Relaxed structures: Mo3TlTe3

One point defect at a time was put into Mo3TlTe3: Te-on-Mo antisite; Te-on-Tl antisite; C interstitial. The perfect cell has 28 atoms. Its lattice was held, and the atoms relaxed.

Mo3TlTe3 (P63/m), relaxed in PBEsol (GPAW):
{"group": "P6_3/m", "cell": {"a": 9.39, "c": 4.56}, "sites": [["Mo", "6h", 0.0286, 0.8539, 0.25], ["Te", "6h", 0.0616, 0.6914, 0.75], ["Tl", "2c", "1/3", "2/3", 0.25]]}

A neutral Te-on-Mo antisite in Mo3TlTe3 (P63/m), 28-atom cell, relaxed in PBEsol (GPAW):
28
Lattice="0 0 9.1206 9.3903 0 0 -4.6951 8.1322 0" pbc="T T T"
Mo 7.864 0.27 1.14
Te 0.939 1.197 1.14
Tl 4.449 2.487 1.14
Te -1.642 3.063 1.14
Te 2.685 5.672 1.14
Mo 5.255 6.706 1.14
Te -1.367 7.263 1.14
Tl 0.014 5.231 3.285
Te 6.224 0.52 3.417
Te 5.792 5.145 3.403
Mo 3.76 7.021 3.433
Mo -0.526 1.507 3.475
Mo -3.128 7.918 3.473
Te 2.156 2.575 3.693
Mo 7.907 0.301 5.7
Mo 1.005 1.216 5.7
Tl 4.794 2.749 5.7
Te -1.138 3.061 5.7
Te 2.654 5.719 5.7
Mo 5.238 6.733 5.7
Te -1.495 7.578 5.7
Te 2.156 2.575 7.708
Mo -0.526 1.507 7.926
Mo -3.128 7.918 7.927
Te 6.224 0.52 7.984
Te 5.792 5.145 7.997
Mo 3.76 7.021 7.967
Tl 0.014 5.231 8.116

A neutral Te-on-Tl antisite in Mo3TlTe3 (P63/m), 28-atom cell, spin-polarized, relaxed in PBEsol (GPAW):
{"group": "P-6", "cell": {"a": 9.39, "c": 9.121}, "sites": [["Mo", "3j", 0.1737, 0.0264, 0], ["Mo", "3k", 0.1733, 0.0255, 0.5], ["Mo", "6l", 0.025, 0.8513, 0.2504], ["Te", "1f", "2/3", "1/3", 0.5], ["Te", "3j", 0.0588, 0.6896, 0], ["Te", "3k", 0.0472, 0.6823, 0.5], ["Te", "6l", 0.3674, 0.0565, 0.2511], ["Tl", "1e", "2/3", "1/3", 0], ["Tl", "2h", "1/3", "2/3", 0.2524]]}

A neutral C interstitial in Mo3TlTe3 (P63/m), 28-atom cell, spin-polarized, relaxed in PBEsol (GPAW):
{"group": "P-3", "cell": {"a": 9.39, "c": 9.121}, "sites": [["C", "1b", 0, 0, 0.5], ["Mo", "6g", 0.0277, 0.8535, 0.1265], ["Mo", "6g", 0.03, 0.8411, 0.63], ["Te", "6g", 0.0598, 0.6871, 0.8811], ["Te", "6g", 0.0602, 0.6861, 0.3755], ["Tl", "2d", "1/3", "2/3", 0.1303], ["Tl", "2d", "1/3", "2/3", 0.629]]}
